Tetragonal Zr4Nb3 from first principles

This crystal was built from Ta4Mo3 (I4/mmm) by replacing Mo by Nb, then replacing Ta by Zr.

The DFT code relaxed the cell in r2SCAN, with the DFT code's soft PAW datasets, plane waves to 500 eV, Gaussian smearing of 0.1 eV. A copy was also relaxed with the hybrid HSE06, PBEsol and the machine-learned potential PET-OMat-S.

Computing times, on virtual CPUs of a shared AMD EPYC server
Method | k-points | One run
r2SCAN | 11×11×11 | 96 s on 1 CPU
PBEsol | 11×11×11 | 64 s on 1 CPU
r2SCAN+SOC | 11×11×11 | 1.8 min on 2 CPUs
HSE06 | 9×9×9 | 36 s on 12 CPUs
PET-OMat-S | n/a | under 1 s on 1 CPU
One run is the wall time to compute the 7-atom cell from scratch, at fixed geometry with those k-points, plus any analysis of its bands, orbitals and charges, which differs between methods.

A machine-learned potential finds that this structure, once disturbed, distorts and gains at least 19 meV per atom. HSE06 tends to make a metal's bands too wide and its moments too large, so a GGA is often nearer to measurement. The density of states is a broadened average over interpolated bands, and can be 20% or more from the value at the Fermi level itself.

The crystal is tetragonal (I4/mmm). Its primitive cell in fractional coordinates:
a, b, c = 3.461, 3.461, 12.32 Å; α, β, γ = 98.08°, 81.92°, 90°
Nb 0 0 0
Nb 0.1395 0.8605 0.7209
Nb 0.8605 0.1395 0.2791
Zr 0.2917 0.7083 0.4165
Zr 0.7083 0.2917 0.5835
Zr 0.4295 0.5705 0.141
Zr 0.5705 0.4295 0.859

Property | r2SCAN | HSE06 | PBEsol | PET-OMat-S
Formation energy (eV/atom) | 0.143 | 0.205 | 0.104 | 0.111
Volume per atom (Å³) | 20.66 | 20.64 | 19.83 | 20.71
Bulk modulus (GPa) | n/a | n/a | 121 | 100
Density of states at E_F (states/eV per atom) | 1.82 | 1.50 | 1.83 | n/a
Highest phonon at Γ (cm⁻¹) | 178 | 175 | 179 | 172

It has no band gap in r2SCAN, and the states at the Fermi level are mainly Zr d and Nb d. It has none in HSE06 either.

At 0 K, r2SCAN finds no imaginary vibration at the zone centre, though PET-OMat-S finds it unstable, with imaginary vibration in a supercell of 28 atoms (down to 83i cm⁻¹). In r2SCAN it is unstable against its elements.